Relaxed structures: Y3Sb2Se

In Y3Sb2Se, a fraction x of the Sb atoms was replaced by As. Every composition used one cell of 12 atoms with 4 of these sites, and the atoms and the lattice relaxed.

Y3Sb2Se (C2/m), relaxed in r2SCAN (our DFT code):
{"group": "C2/m", "cell": {"a": 7.438, "b": 12.87, "c": 4.288, "beta": 125.2}, "sites": [["Sb", "4h", 0, 0.1681, 0.5], ["Se", "2d", 0, 0.5, 0.5], ["Y", "2a", 0, 0, 0], ["Y", "4g", 0, 0.3379, 0]]}

Y3Sb2Se (C2/m), relaxed in PBEsol (our DFT code):
{"group": "C2/m", "cell": {"a": 7.335, "b": 12.694, "c": 4.227, "beta": 125.18}, "sites": [["Sb", "4h", 0, 0.169, 0.5], ["Se", "2d", 0, 0.5, 0.5], ["Y", "2a", 0, 0, 0], ["Y", "4g", 0, 0.3398, 0]]}

Y3Sb2Se (C2/m), relaxed in LDA (VASP):
{"group": "C2/m", "cell": {"a": 7.277, "b": 12.596, "c": 4.194, "beta": 125.18}, "sites": [["Sb", "4h", 0, 0.1692, 0.5], ["Se", "2d", 0, 0.5, 0.5], ["Y", "2a", 0, 0, 0], ["Y", "4g", 0, 0.3404, 0]]}

Y3Sb2Se (started in C2/m), relaxed in OFR2 (VASP):
{"group": "Immm", "cell": {"a": 4.242, "b": 6.014, "c": 12.733}, "sites": [["Sb", "4j", 0, 0.5, 0.3315], ["Se", "2d", 0, 0.5, 0], ["Y", "2a", 0, 0, 0], ["Y", "4i", 0, 0, 0.3389]]}

Y3Sb2Se (C2/m), relaxed in HSE12s (our DFT code):
{"group": "C2/m", "cell": {"a": 7.415, "b": 12.832, "c": 4.275, "beta": 125.19}, "sites": [["Sb", "4h", 0, 0.1682, 0.5], ["Se", "2d", 0, 0.5, 0.5], ["Y", "2a", 0, 0, 0], ["Y", "4g", 0, 0.3383, 0]]}

Y3Sb2Se (C2/m), relaxed in HSE06 (our DFT code):
{"group": "C2/m", "cell": {"a": 7.412, "b": 12.827, "c": 4.274, "beta": 125.19}, "sites": [["Sb", "4h", 0, 0.1682, 0.5], ["Se", "2d", 0, 0.5, 0.5], ["Y", "2a", 0, 0, 0], ["Y", "4g", 0, 0.3382, 0]]}

Y6Sb3AsSe2 (C2), relaxed in PBEsol (our DFT code):
{"group": "C2", "cell": {"a": 7.263, "b": 12.552, "c": 7.254, "beta": 109.45}, "sites": [["As", "2a", 0, 0.4179, 0], ["Sb", "2a", 0, 0.0804, 0], ["Sb", "2b", 0, 0.5858, 0.5], ["Sb", "2b", 0, 0.9194, 0.5], ["Se", "2a", 0, 0.751, 0], ["Se", "2b", 0, 0.2465, 0.5], ["Y", "4c", 0.2393, 0.4106, 0.7538], ["Y", "4c", 0.2397, 0.5832, 0.2403], ["Y", "4c", 0.2413, 0.2557, 0.2431]]}

Y6Sb3AsSe2 (C2), relaxed in HSE12s (our DFT code):
{"group": "C2", "cell": {"a": 7.34, "b": 12.69, "c": 7.331, "beta": 109.43}, "sites": [["As", "2a", 0, 0.4171, 0], ["Sb", "2a", 0, 0.0813, 0], ["Sb", "2b", 0, 0.586, 0.5], ["Sb", "2b", 0, 0.9187, 0.5], ["Se", "2a", 0, 0.7506, 0], ["Se", "2b", 0, 0.2475, 0.5], ["Y", "4c", 0.2399, 0.4119, 0.7542], ["Y", "4c", 0.24, 0.5819, 0.2408], ["Y", "4c", 0.2415, 0.2555, 0.2437]]}

Y3SbAsSe (C2), relaxed in r2SCAN (our DFT code):
{"group": "C2", "cell": {"a": 7.271, "b": 12.625, "c": 4.188, "beta": 125.15}, "sites": [["As", "2b", 0, 0.1675, 0.5], ["Sb", "2b", 0, 0.8357, 0.5], ["Se", "2b", 0, 0.4978, 0.5], ["Y", "2a", 0, 0.011, 0], ["Y", "2a", 0, 0.3255, 0], ["Y", "2a", 0, 0.6624, 0]]}

Y3SbAsSe (C2), relaxed in PBEsol (our DFT code):
{"group": "C2", "cell": {"a": 7.177, "b": 12.458, "c": 4.132, "beta": 125.15}, "sites": [["As", "2b", 0, 0.1683, 0.5], ["Sb", "2b", 0, 0.8354, 0.5], ["Se", "2b", 0, 0.4972, 0.5], ["Y", "2a", 0, 0.0113, 0], ["Y", "2a", 0, 0.327, 0], ["Y", "2a", 0, 0.6608, 0]]}

Y3SbAsSe (started in C2), relaxed in LDA (VASP):
{"group": "Imm2", "cell": {"a": 4.101, "b": 5.824, "c": 12.359}, "sites": [["As", "2b", 0, 0.5, 0.3315], ["Sb", "2b", 0, 0.5, 0.6648], ["Se", "2b", 0, 0.5, 0.003], ["Y", "2a", 0, 0, 0.3397], ["Y", "2a", 0, 0, 0.6724], ["Y", "2a", 0, 0, 0.9886]]}

Y3SbAsSe (C2), relaxed in OFR2 (VASP):
{"group": "C2", "cell": {"a": 7.198, "b": 12.493, "c": 4.145, "beta": 125.15}, "sites": [["As", "2b", 0, 0.1678, 0.5], ["Sb", "2b", 0, 0.8356, 0.5], ["Se", "2b", 0, 0.4974, 0.5], ["Y", "2a", 0, 0.0111, 0], ["Y", "2a", 0, 0.3264, 0], ["Y", "2a", 0, 0.6616, 0]]}

Y3SbAsSe (C2), relaxed in HSE12s (our DFT code):
{"group": "C2", "cell": {"a": 7.251, "b": 12.588, "c": 4.177, "beta": 125.15}, "sites": [["As", "2b", 0, 0.1676, 0.5], ["Sb", "2b", 0, 0.8357, 0.5], ["Se", "2b", 0, 0.4978, 0.5], ["Y", "2a", 0, 0.0109, 0], ["Y", "2a", 0, 0.326, 0], ["Y", "2a", 0, 0.6621, 0]]}

Y3SbAsSe (C2), relaxed in HSE06 (our DFT code):
{"group": "C2", "cell": {"a": 7.249, "b": 12.585, "c": 4.176, "beta": 125.14}, "sites": [["As", "2b", 0, 0.1676, 0.5], ["Sb", "2b", 0, 0.8357, 0.5], ["Se", "2b", 0, 0.4977, 0.5], ["Y", "2a", 0, 0.0109, 0], ["Y", "2a", 0, 0.3259, 0], ["Y", "2a", 0, 0.6622, 0]]}

Y6SbAs3Se2 (C2), relaxed in PBEsol (our DFT code):
{"group": "C2", "cell": {"a": 7.098, "b": 12.304, "c": 7.09, "beta": 109.35}, "sites": [["As", "2a", 0, 0.4147, 0], ["As", "2b", 0, 0.5849, 0.5], ["As", "2b", 0, 0.919, 0.5], ["Sb", "2a", 0, 0.0852, 0], ["Se", "2a", 0, 0.7505, 0], ["Se", "2b", 0, 0.2464, 0.5], ["Y", "4c", 0.2402, 0.5775, 0.2543], ["Y", "4c", 0.2413, 0.4166, 0.7427], ["Y", "4c", 0.2416, 0.7556, 0.743]]}

Y6SbAs3Se2 (C2), relaxed in HSE12s (our DFT code):
{"group": "C2", "cell": {"a": 7.17, "b": 12.432, "c": 7.161, "beta": 109.33}, "sites": [["As", "2a", 0, 0.4146, 0], ["As", "2b", 0, 0.5852, 0.5], ["As", "2b", 0, 0.9182, 0.5], ["Sb", "2a", 0, 0.0855, 0], ["Se", "2a", 0, 0.7503, 0], ["Se", "2b", 0, 0.2472, 0.5], ["Y", "4c", 0.2407, 0.5766, 0.2546], ["Y", "4c", 0.2416, 0.4175, 0.7432], ["Y", "4c", 0.2418, 0.7554, 0.7435]]}

Y3As2Se (C2/m), relaxed in r2SCAN (our DFT code):
{"group": "C2/m", "cell": {"a": 7.095, "b": 12.335, "c": 4.102, "beta": 125.28}, "sites": [["As", "4h", 0, 0.165, 0.5], ["Se", "2d", 0, 0.5, 0.5], ["Y", "2a", 0, 0, 0], ["Y", "4g", 0, 0.3268, 0]]}

Y3As2Se (C2/m), relaxed in PBEsol (our DFT code):
{"group": "C2/m", "cell": {"a": 7.009, "b": 12.182, "c": 4.052, "beta": 125.28}, "sites": [["As", "4h", 0, 0.1652, 0.5], ["Se", "2d", 0, 0.5, 0.5], ["Y", "2a", 0, 0, 0], ["Y", "4g", 0, 0.3279, 0]]}

Y3As2Se (C2/m), relaxed in LDA (VASP):
{"group": "C2/m", "cell": {"a": 6.956, "b": 12.089, "c": 4.022, "beta": 125.28}, "sites": [["As", "4h", 0, 0.1653, 0.5], ["Se", "2d", 0, 0.5, 0.5], ["Y", "2a", 0, 0, 0], ["Y", "4g", 0, 0.3283, 0]]}

Y3As2Se (C2/m), relaxed in OFR2 (VASP):
{"group": "C2/m", "cell": {"a": 7.027, "b": 12.213, "c": 4.063, "beta": 125.28}, "sites": [["As", "4h", 0, 0.165, 0.5], ["Se", "2d", 0, 0.5, 0.5], ["Y", "2a", 0, 0, 0], ["Y", "4g", 0, 0.3274, 0]]}

Y3As2Se (C2/m), relaxed in HSE12s (our DFT code):
{"group": "C2/m", "cell": {"a": 7.078, "b": 12.302, "c": 4.093, "beta": 125.29}, "sites": [["As", "4h", 0, 0.1649, 0.5], ["Se", "2d", 0, 0.5, 0.5], ["Y", "2a", 0, 0, 0], ["Y", "4g", 0, 0.3271, 0]]}
